Computed properties of SrLiMnAs2 (I-4m2)

This crystal was built from SrCuMnAs2 (I-4m2; itself made from BaCu2As2 by substitution) by replacing Cu by Au, then replacing Au by Li.

How was it computed?
Structure relaxed by PBEsol in the program VASP. Also run on that structure: r2SCAN (VASP). Relaxed separately: the machine-learned potential PET-OMat-S.

Computing times, on virtual CPUs of a shared Intel Xeon server
Method | k-points | One run
PBEsol (VASP) | 10×10×10 | 3.6 min on 1 CPU
r2SCAN (VASP) | 10×10×10 | 7.7 min on 2 CPUs
PET-OMat-S | n/a | under 1 s on 1 CPU
One run is the wall time to compute the 5-atom cell from scratch, at fixed geometry with those k-points, plus any analysis of its bands, orbitals and charges, which differs between methods.

The formation energy's elemental references include antiferromagnetic fcc Mn. The density of states is a broadened average over interpolated bands, and can be 20% or more from the value at the Fermi level itself. Bulk SrLiMnAs2 was computed with parallel spins. At its relaxed geometry under PBEsol, the lower of two antiparallel starts ends within 15 meV per magnetic atom, so the true order is left open.

Where are the atoms?
The crystal is tetragonal (I-4m2). Its primitive cell in POSCAR format:
SrLiMnAs2
1.0
0 -4.1603 0
0 0 4.1603
-5.6709 -2.0801 -2.0801
Mn Li As Sr
1 1 2 1
Direct
0.25 0.25 0.5
0.75 0.75 0.5
0.631 0.369 0.7379
0.369 0.631 0.2621
0 0 0

What is known of its stability?
At 0 K, PET-OMat-S finds no imaginary vibration in a supercell of 40 atoms.

What does the calculation predict?
Property | PBEsol | PET-OMat-S | r2SCAN
Formation energy (eV/atom) | −0.678 | −0.696 | n/a
Spin moment per atom (μB) | 0.75 | n/a | 0.80
Volume per atom (Å³) | 19.63 | 21.02 | n/a
Bulk modulus (GPa) | n/a | 43 | n/a
Density of states at E_F (states/eV per atom) | 0.34 | n/a | 0.18

It has no band gap in PBEsol, and the states at the Fermi level are mainly Mn d and As p.